Crystal record: W2Sn2Se3Te5 (P3m1)

W2Sn2Se3Te5 was modelled from W2Mo2Se3Te5 (P3m1; itself made from MoTe2 by substitution) by replacing Mo by Sn.

Method
The geometry is from rev-vdW-DF2 (VASP, 500 eV cutoff) under symmetry constraints.

Computing times, on virtual CPUs of a shared server
Method | k-points | One run
rev-vdW-DF2 (VASP) | 10×10×1 | 11 min on 16 CPUs
One run is the wall time to compute the 12-atom cell from scratch, at fixed geometry with those k-points, plus any analysis of its bands, orbitals and charges, which differs between methods.

A machine-learned potential finds that this structure, once disturbed, distorts and gains at least 52 meV per atom. The density of states is a broadened average over interpolated bands, and can be 20% or more from the value at the Fermi level itself.

Properties
Method | Formation energy (eV/atom) | Volume per atom (Å³) | Density of states within 0.4 eV of E_F (states/eV per atom)
rev-vdW-DF2 | −0.065 | 26.52 | 0.40

It has no band gap in rev-vdW-DF2.

Structure
data_W2Sn2Se3Te5
_symmetry_space_group_name_H-M 'P3m1'
_symmetry_Int_Tables_number 156
_cell_length_a 3.57
_cell_length_b 3.57
_cell_length_c 28.837
_cell_angle_alpha 90
_cell_angle_beta 90
_cell_angle_gamma 120
loop_
_atom_site_label
_atom_site_fract_x
_atom_site_fract_y
_atom_site_fract_z
Se1 0.3333 0.6667 0.2994
Se2 0.6667 0.3333 0.0683
Se3 0.3333 0.6667 0.8058
Sn1 0.6667 0.3333 0.3595
Sn2 0.6667 0.3333 0.8659
Te1 0.6667 0.3333 0.1862
Te2 0.3333 0.6667 0.4482
Te3 0.6667 0.3333 0.5671
Te4 0.6667 0.3333 0.6926
Te5 0.3333 0.6667 0.9541
W1 0.3333 0.6667 0.1229
W2 0.3333 0.6667 0.6298